Trigonal CoNi2Pd3 from first principles

CoNi2Pd3 was built from CoNi2Cu3 (R32; itself made from NiCu by substitution) by replacing Cu by Pd.

Our DFT code relaxed the cell in PBEsol, with our DFT code's soft PAW datasets, plane waves to 420 eV, Gaussian smearing of 0.1 eV. A copy was also relaxed with the machine-learned potential SevenNet-l3i5.

Computing times, on virtual CPUs of a shared Intel Xeon server
Method | k-points | One run
PBEsol (our DFT code) | 10×10×10 | 3.1 min on 1 CPU
TM (VASP) | 10×10×10 | not given
HSEsol (our DFT code) | 8×8×8 | 3.2 min on 12 CPUs
HSE06 (our DFT code) | 8×8×8 | 3 min on 12 CPUs
SevenNet-l3i5 | n/a | under 1 s on 1 CPU
PBEsol+DMFT (w2dynamics) | 12×12×12 | not given
One run is the wall time to compute the 6-atom cell from scratch, at fixed geometry with those k-points, plus any analysis of its bands, orbitals and charges, which differs between methods. DMFT's k-points and times are for primitive cells, which can have fewer atoms, and one run covers its bands and all the iterations of its loop.

The density of states is a broadened average over interpolated bands, and can be 20% or more from the value at the Fermi level itself. Bulk CoNi2Pd3 was computed with parallel spins. At its relaxed geometry under PBEsol, the lower of two antiparallel starts ends about 70 meV per magnetic atom higher, and no other order was tried.

Property | Method and value
Formation energy (eV/atom) | PBEsol gives 0.100, SevenNet-l3i5 gives 0.077
Spin moment per atom (μB) | PBEsol gives 0.73
Volume per atom (Å³) | PBEsol gives 12.77, SevenNet-l3i5 gives 13.44
Bulk modulus (GPa) | PBEsol gives 210, SevenNet-l3i5 gives 172
Density of states at E_F (states/eV per atom) | PBEsol gives 1.41
Shear modulus (GPa) | PBEsol gives 74, SevenNet-l3i5 gives 56
Debye temperature from elasticity (K) | PBEsol gives 376, SevenNet-l3i5 gives 331
Highest phonon at Γ (cm⁻¹) | PBEsol gives 265, SevenNet-l3i5 gives 238

It has no band gap in PBEsol, and the states at the Fermi level are mainly Ni d, Pd d and Co d. Dynamical mean-field theory (PBEsol+DMFT in w2dynamics; U = 7.3 eV and J = 0.88 eV on Co d; U = 8.5 eV and J = 0.93 eV on Ni d; U = 5.1 eV and J = 0.7 eV on Pd d) describes the paramagnet at 600 K. Such results depend on U and J. The paramagnet is a bad metal, in which d electrons of Co scatter too strongly to form quasiparticles, so it has no mass enhancement. It has unscreened d moments of up to 1.8 μB.

At 0 K, PBEsol finds no imaginary vibration at the zone centre, though SevenNet-l3i5 finds a vibration that is very soft or unstable. In PBEsol it is unstable against its elements.

The crystal is trigonal (R32). Its primitive cell in extended XYZ format, in Å:
6
Lattice="2.3002 1.328 4.1806 -2.3002 1.328 4.1806 0 -2.656 4.1806" pbc="T T T"
Co 0 0 6.271
Ni 0 0 2.087
Ni 0 0 10.454
Pd -1.534 0.002 4.181
Pd 0.766 -1.33 4.181
Pd 0.769 1.328 4.181